Relaxed structures: LaInO3

The amount of Re in LaInO3 was varied, by putting it in place of one In atom in cells of 40 and 20 atoms. In each cell the atoms and the lattice relaxed.

LaInO3 (Pnma), relaxed in GAM (VASP):
{"group": "Pnma", "cell": {"a": 6.025, "b": 8.414, "c": 5.814}, "sites": [["In", "4a", 0, 0, 0], ["La", "4c", 0.0508, 0.25, 0.4856], ["O", "4c", 0.0513, 0.75, 0.1184], ["O", "8d", 0.1961, 0.5625, 0.6937]]}

Re substituting for In in LaInO3 (Pnma), 12.5% Re, spin-polarized, relaxed in HSE06 (our DFT code):
{"group": "P-1", "cell": {"a": 8.233, "b": 8.241, "c": 9.902, "alpha": 113.2, "beta": 112.67, "gamma": 92.79}, "sites": [["In", "1c", 0, 0.5, 0], ["In", "1d", 0.5, 0, 0], ["In", "1e", 0.5, 0.5, 0], ["In", "2i", 0.2466, 0.7501, 0.4991], ["In", "2i", 0.2479, 0.2494, 0.5023], ["La", "2i", 0.0857, 0.142, 0.7621], ["La", "2i", 0.1053, 0.6663, 0.7567], ["La", "2i", 0.396, 0.8395, 0.2482], ["La", "2i", 0.4132, 0.3544, 0.2536], ["O", "2i", 0.0353, 0.8343, 0.5707], ["O", "2i", 0.0442, 0.593, 0.2495], ["O", "2i", 0.0861, 0.7815, 0.051], ["O", "2i", 0.155, 0.1937, 0.2399], ["O", "2i", 0.2235, 0.0246, 0.9507], ["O", "2i", 0.2267, 0.5267, 0.5587], ["O", "2i", 0.27, 0.9693, 0.4353], ["O", "2i", 0.2779, 0.4765, 0.0623], ["O", "2i", 0.3386, 0.2898, 0.7513], ["O", "2i", 0.4189, 0.7182, 0.9393], ["O", "2i", 0.4509, 0.9092, 0.749], ["O", "2i", 0.4721, 0.6681, 0.4438], ["Re", "1a", 0, 0, 0]]}

Re substituting for In in LaInO3 (Pnma), 12.5% Re, spin-polarized, relaxed in PBEsol (our DFT code):
{"group": "P-1", "cell": {"a": 8.224, "b": 8.229, "c": 9.859, "alpha": 113.07, "beta": 112.51, "gamma": 93.18}, "sites": [["In", "1c", 0, 0.5, 0], ["In", "1d", 0.5, 0, 0], ["In", "1e", 0.5, 0.5, 0], ["In", "2i", 0.2461, 0.7504, 0.4988], ["In", "2i", 0.2472, 0.2493, 0.5029], ["La", "2i", 0.0837, 0.1423, 0.765], ["La", "2i", 0.1056, 0.6683, 0.7572], ["La", "2i", 0.3972, 0.8373, 0.2483], ["La", "2i", 0.4149, 0.3534, 0.2545], ["O", "2i", 0.0376, 0.8363, 0.5741], ["O", "2i", 0.0419, 0.5927, 0.2492], ["O", "2i", 0.089, 0.7848, 0.0503], ["O", "2i", 0.1544, 0.1926, 0.2379], ["O", "2i", 0.2229, 0.0237, 0.9519], ["O", "2i", 0.226, 0.5266, 0.5594], ["O", "2i", 0.271, 0.9695, 0.4338], ["O", "2i", 0.2773, 0.4758, 0.064], ["O", "2i", 0.3373, 0.2867, 0.7518], ["O", "2i", 0.4188, 0.7165, 0.9374], ["O", "2i", 0.4522, 0.9099, 0.7486], ["O", "2i", 0.4719, 0.6663, 0.4434], ["Re", "1a", 0, 0, 0]]}

Re substituting for In in LaInO3 (Pnma), 12.5% Re, spin-polarized, relaxed in r2SCAN (our DFT code):
{"group": "P-1", "cell": {"a": 8.255, "b": 8.261, "c": 9.914, "alpha": 113.17, "beta": 112.69, "gamma": 92.78}, "sites": [["In", "1c", 0, 0.5, 0], ["In", "1d", 0.5, 0, 0], ["In", "1e", 0.5, 0.5, 0], ["In", "2i", 0.2466, 0.7503, 0.4989], ["In", "2i", 0.2478, 0.2492, 0.5021], ["La", "2i", 0.0865, 0.1417, 0.7628], ["La", "2i", 0.1056, 0.6648, 0.7561], ["La", "2i", 0.3962, 0.8403, 0.2483], ["La", "2i", 0.4126, 0.3548, 0.2539], ["O", "2i", 0.0351, 0.834, 0.5695], ["O", "2i", 0.0458, 0.5933, 0.2495], ["O", "2i", 0.0861, 0.7812, 0.0493], ["O", "2i", 0.155, 0.1921, 0.2399], ["O", "2i", 0.2244, 0.0241, 0.9525], ["O", "2i", 0.2256, 0.5255, 0.5567], ["O", "2i", 0.2712, 0.9704, 0.4365], ["O", "2i", 0.277, 0.4757, 0.0613], ["O", "2i", 0.3386, 0.2915, 0.7515], ["O", "2i", 0.42, 0.7182, 0.9398], ["O", "2i", 0.4486, 0.9091, 0.7488], ["O", "2i", 0.4726, 0.6687, 0.445], ["Re", "1a", 0, 0, 0]]}

Re substituting for In in LaInO3 (Pnma), 12.5% Re, spin-polarized, relaxed in GAM (VASP):
{"group": "P-1", "cell": {"a": 8.348, "b": 8.372, "c": 10.141, "alpha": 113.67, "beta": 112.72, "gamma": 92.17}, "sites": [["In", "1c", 0, 0.5, 0], ["In", "1d", 0.5, 0, 0], ["In", "1e", 0.5, 0.5, 0], ["In", "2i", 0.2471, 0.7482, 0.4995], ["In", "2i", 0.249, 0.2503, 0.5034], ["La", "2i", 0.0898, 0.1432, 0.7576], ["La", "2i", 0.1054, 0.6675, 0.7585], ["La", "2i", 0.3947, 0.8449, 0.25], ["La", "2i", 0.4084, 0.3553, 0.2516], ["O", "2i", 0.0345, 0.8364, 0.5696], ["O", "2i", 0.0418, 0.591, 0.2488], ["O", "2i", 0.0849, 0.7881, 0.0579], ["O", "2i", 0.1552, 0.1925, 0.2377], ["O", "2i", 0.2177, 0.0294, 0.9485], ["O", "2i", 0.2255, 0.5274, 0.5607], ["O", "2i", 0.2738, 0.9693, 0.4379], ["O", "2i", 0.2785, 0.4779, 0.0637], ["O", "2i", 0.3412, 0.2881, 0.7515], ["O", "2i", 0.4166, 0.7192, 0.9391], ["O", "2i", 0.4547, 0.9089, 0.7505], ["O", "2i", 0.4716, 0.6646, 0.443], ["Re", "1a", 0, 0, 0]]}

Re substituting for In in LaInO3 (Pnma), 25% Re, spin-polarized, relaxed in HSE06 (our DFT code):
20
Lattice="0.0068 -0.0684 5.6464 5.9873 0.0402 0.0069 0.0565 8.1043 -0.0985" pbc="T T T"
Re 0 0 0
La 3.388 1.982 0.049
In 0.028 4.052 -0.049
O 0.286 6.162 0.589
O 1.814 0.412 1.043
O 1.816 3.543 1.055
O 4.805 0.423 1.702
O 4.823 3.53 1.652
O 3.298 6.068 2.139
La 0.378 1.931 2.613
In 2.997 -0.014 2.827
In 3.025 4.038 2.777
La 5.673 6.145 2.941
O 2.753 2.008 3.416
O 1.227 4.547 3.903
O 1.246 7.654 3.853
O 4.235 4.533 4.5
O 4.237 7.664 4.512
O 5.765 1.914 4.966
La 2.662 6.094 5.506

Re substituting for In in LaInO3 (Pnma), 25% Re, spin-polarized, relaxed in PBEsol (our DFT code):
20
Lattice="0.0055 -0.0764 5.6061 6.006 0.0442 0.0055 0.0622 8.0748 -0.1097" pbc="T T T"
In 0.031 4.037 -0.055
Re 0 0 0
La 3.42 1.972 0.057
O 0.286 6.157 0.587
O 1.811 0.407 1.002
O 1.826 3.518 1.029
O 4.844 3.498 1.642
O 4.823 0.415 1.685
O 3.316 6.043 2.102
La 0.398 1.908 2.575
In 3.006 -0.016 2.806
In 3.037 4.021 2.751
La 5.676 6.135 2.927
O 2.757 2 3.4
O 1.251 7.628 3.817
O 1.23 4.545 3.86
O 4.248 4.524 4.473
O 4.263 7.636 4.5
O 5.788 1.885 4.915
La 2.654 6.07 5.445

Re substituting for In in LaInO3 (Pnma), 25% Re, spin-polarized, relaxed in r2SCAN (our DFT code):
20
Lattice="0.0045 -0.0745 5.657 6.0069 0.0351 0.0043 0.0497 8.1169 -0.1075" pbc="T T T"
In 0.025 4.058 -0.054
Re 0 0 0
La 3.389 1.988 0.042
O 0.273 6.172 0.576
O 1.817 0.398 1.039
O 1.819 3.559 1.047
O 4.813 0.403 1.698
O 4.836 3.541 1.653
O 3.292 6.07 2.148
La 0.371 1.931 2.616
In 3.006 -0.02 2.831
In 3.031 4.039 2.777
La 5.69 6.146 2.938
O 2.769 2.007 3.406
O 1.225 4.536 3.901
O 1.248 7.674 3.856
O 4.242 4.518 4.507
O 4.244 7.679 4.515
O 5.788 1.905 4.978
La 2.672 6.089 5.512

Re substituting for In in LaInO3 (Pnma), 25% Re, spin-polarized, relaxed in GAM (VASP):
20
Lattice="0.015 -0.0333 5.7824 6.0168 0.0774 0.0164 0.1056 8.279 -0.0484" pbc="T T T"
Re 0 0 0
In 0.053 4.139 -0.024
La 3.411 2.038 0.064
O 0.311 6.311 0.624
O 1.796 0.478 1.088
O 1.866 3.649 1.105
O 4.89 3.655 1.739
O 4.877 0.494 1.75
O 3.355 6.25 2.219
La 0.368 2.01 2.746
In 3.016 0.022 2.899
In 3.069 4.162 2.875
La 5.769 6.313 3.004
O 2.782 2.073 3.531
O 1.247 4.668 4.011
O 1.261 7.829 4
O 4.271 4.674 4.646
O 4.342 7.846 4.662
O 5.827 2.012 5.127
La 2.726 6.285 5.687
